Relaxed structures: Cd3Zn2Te5

In Cd3Zn2Te5, every Zn atom was replaced by Mg or Hg. Each began in the structure of Cd3Zn2Te5, and the atoms and the lattice relaxed within its symmetry.

Cd3Zn2Te5 (Imm2), relaxed in PBEsol (our DFT code):
{"group": "Imm2", "cell": {"a": 4.456, "b": 22.42, "c": 6.307}, "sites": [["Cd", "2b", 0, 0.5, 0.0009], ["Cd", "4d", 0, 0.1063, 0.9987], ["Te", "2a", 0, 0, 0.7661], ["Te", "4d", 0, 0.206, 0.7293], ["Te", "4d", 0, 0.3939, 0.7661], ["Zn", "4d", 0, 0.2964, 0.9974]]}

Cd3Zn2Te5 (Imm2), relaxed in r2SCAN+D3(BJ)-ATM (our DFT code):
{"group": "Imm2", "cell": {"a": 4.473, "b": 22.552, "c": 6.335}, "sites": [["Cd", "2a", 0, 0, 0.0008], ["Cd", "4d", 0, 0.3934, 0.9984], ["Te", "2b", 0, 0.5, 0.7673], ["Te", "4d", 0, 0.1062, 0.7669], ["Te", "4d", 0, 0.2938, 0.7287], ["Zn", "4d", 0, 0.2037, 0.997]]}

Cd3Zn2Te5 (Imm2), relaxed in LDA (CP2K):
{"group": "Imm2", "cell": {"a": 4.426, "b": 22.289, "c": 6.266}, "sites": [["Cd", "2a", 0, 0, 0.9999], ["Cd", "4d", 0, 0.3936, 0.9985], ["Te", "2b", 0, 0.5, 0.7658], ["Te", "4d", 0, 0.1064, 0.7665], ["Te", "4d", 0, 0.2938, 0.7291], ["Zn", "4d", 0, 0.2037, 0.9981]]}

Cd3Mg2Te5 (Imm2), relaxed in r2SCAN (our DFT code):
{"group": "Imm2", "cell": {"a": 4.616, "b": 23.034, "c": 6.519}, "sites": [["Cd", "2a", 0, 0, 0.9985], ["Cd", "4d", 0, 0.3988, 0.9995], ["Mg", "4d", 0, 0.2007, 0.0019], ["Te", "2b", 0, 0.5, 0.7518], ["Te", "4d", 0, 0.1017, 0.7531], ["Te", "4d", 0, 0.2983, 0.7454]]}

Cd3Mg2Te5 (Imm2), relaxed in PBEsol (our DFT code):
{"group": "Imm2", "cell": {"a": 4.581, "b": 22.843, "c": 6.467}, "sites": [["Cd", "2b", 0, 0.5, 0.9988], ["Cd", "4d", 0, 0.1006, 0.9996], ["Mg", "4d", 0, 0.2996, 0.0019], ["Te", "2a", 0, 0, 0.7504], ["Te", "4d", 0, 0.201, 0.7474], ["Te", "4d", 0, 0.399, 0.7514]]}

Cd3Mg2Te5 (Imm2), relaxed in LDA (CP2K):
{"group": "Imm2", "cell": {"a": 4.558, "b": 22.752, "c": 6.436}, "sites": [["Cd", "2a", 0, 0, 0.9991], ["Cd", "4d", 0, 0.3995, 0.9999], ["Mg", "4d", 0, 0.1999, 0.9999], ["Te", "2b", 0, 0.5, 0.2486], ["Te", "4d", 0, 0.1004, 0.2489], ["Te", "4d", 0, 0.2992, 0.2525]]}

Cd3Hg2Te5 (Imm2), relaxed in r2SCAN+D3(BJ)-ATM (our DFT code):
{"group": "Imm2", "cell": {"a": 4.624, "b": 23.082, "c": 6.528}, "sites": [["Cd", "2b", 0, 0.5, 0.0001], ["Cd", "4d", 0, 0.0998, 0.0003], ["Hg", "4d", 0, 0.3, 0.0005], ["Te", "2a", 0, 0, 0.7492], ["Te", "4d", 0, 0.1998, 0.7507], ["Te", "4d", 0, 0.4003, 0.7489]]}
